Relaxed structures: SnSiO4

Biaxial strain was applied to SnSiO4 in the (110) plane. Positive strain is tensile. The atoms and the rest of the lattice relaxed, so that the only stress is the imposed one.

SnSiO4 (I-4), relaxed in WC (GPAW):
{"group": "I-4", "cell": {"a": 5.27, "c": 7.751}, "sites": [["O", "8g", 0.1369, 0.722, 0.1343], ["Si", "2c", 0, 0.5, 0.25], ["Sn", "2a", 0, 0, 0]]}

SnSiO4 (I-4), relaxed in PBE+D3(BJ) (CP2K):
{"group": "I-4", "cell": {"a": 5.185, "c": 7.707}, "sites": [["O", "8g", 0.1535, 0.7178, 0.1353], ["Si", "2c", 0, 0.5, 0.25], ["Sn", "2a", 0, 0, 0]]}

SnSiO4 (I-4), -0.5% biaxial strain in the (110) plane, relaxed in PBEsol (VASP):
{"group": "C2", "cell": {"a": 7.402, "b": 7.711, "c": 5.257, "beta": 134.75}, "sites": [["O", "4c", 0.1397, 0.8657, 0.4185], ["O", "4c", 0.2198, 0.6347, 0.8587], ["Si", "2b", 0, 0.7499, 0.5], ["Sn", "2a", 0, 0.9995, 0]]}

SnSiO4 (I-4), -0.5% biaxial strain in the (110) plane, relaxed in PBE+D3(BJ) (CP2K):
{"group": "C2", "cell": {"a": 7.297, "b": 7.67, "c": 5.182, "beta": 134.74}, "sites": [["O", "4c", 0.1543, 0.8646, 0.8712], ["O", "4c", 0.2183, 0.635, 0.5632], ["Si", "2b", 0, 0.7502, 0.5], ["Sn", "2a", 0, 0.0007, 0]]}

SnSiO4 (I-4), +0.5% biaxial strain in the (110) plane, relaxed in PBEsol (VASP):
{"group": "C2", "cell": {"a": 7.41, "b": 7.789, "c": 5.263, "beta": 134.74}, "sites": [["O", "4c", 0.1367, 0.1348, 0.4146], ["O", "4c", 0.2207, 0.3648, 0.8565], ["Si", "2b", 0, 0.2501, 0.5], ["Sn", "2a", 0, 0.0005, 0]]}

SnSiO4 (I-4), +0.5% biaxial strain in the (110) plane, relaxed in PBE+D3(BJ) (CP2K):
{"group": "C2", "cell": {"a": 7.3, "b": 7.747, "c": 5.186, "beta": 134.72}, "sites": [["O", "4c", 0.1518, 0.1358, 0.8693], ["O", "4c", 0.2191, 0.3646, 0.5665], ["Si", "2b", 0, 0.2498, 0.5], ["Sn", "2a", 0, 0.9993, 0]]}

SnSiO4 (I-4), +1% biaxial strain in the (110) plane, relaxed in PBEsol (VASP):
{"group": "C2", "cell": {"a": 7.382, "b": 7.827, "c": 5.266, "beta": 134.49}, "sites": [["O", "4c", 0.1355, 0.1349, 0.4124], ["O", "4c", 0.2205, 0.3644, 0.8543], ["Si", "2b", 0, 0.2503, 0.5], ["Sn", "2a", 0, 0.001, 0]]}

SnSiO4 (I-4), +1% biaxial strain in the (110) plane, relaxed in WC (GPAW):
{"group": "C2", "cell": {"a": 7.397, "b": 7.828, "c": 5.276, "beta": 134.49}, "sites": [["O", "4c", 0.1346, 0.1345, 0.4104], ["O", "4c", 0.2215, 0.3649, 0.8545], ["Si", "2b", 0, 0.2503, 0.5], ["Sn", "2a", 0, 0.001, 0]]}

SnSiO4 (I-4), +1% biaxial strain in the (110) plane, relaxed in PBE+D3(BJ) (CP2K):
{"group": "C2", "cell": {"a": 7.267, "b": 7.786, "c": 5.187, "beta": 134.44}, "sites": [["O", "4c", 0.1502, 0.1362, 0.8673], ["O", "4c", 0.2203, 0.3646, 0.5684], ["Si", "2b", 0, 0.2497, 0.5], ["Sn", "2a", 0, 0.9987, 0]]}

SnSiO4 (I-4), +1% biaxial strain in the (110) plane, other dimensions held, relaxed in PBEsol (VASP):
{"group": "C2", "cell": {"a": 7.439, "b": 7.827, "c": 5.287, "beta": 134.71}, "sites": [["O", "4c", 0.1319, 0.1354, 0.8531], ["O", "4c", 0.2227, 0.365, 0.5899], ["Si", "2b", 0, 0.2499, 0.5], ["Sn", "2a", 0, 0.9994, 0]]}

SnSiO4 (I-4), +1% biaxial strain in the (110) plane, other dimensions held, relaxed in PBE+D3(BJ) (CP2K):
{"group": "C2", "cell": {"a": 7.334, "b": 7.786, "c": 5.212, "beta": 134.71}, "sites": [["O", "4c", 0.1491, 0.1356, 0.4293], ["O", "4c", 0.2181, 0.364, 0.8663], ["Si", "2b", 0, 0.2502, 0.5], ["Sn", "2a", 0, 0.0006, 0]]}
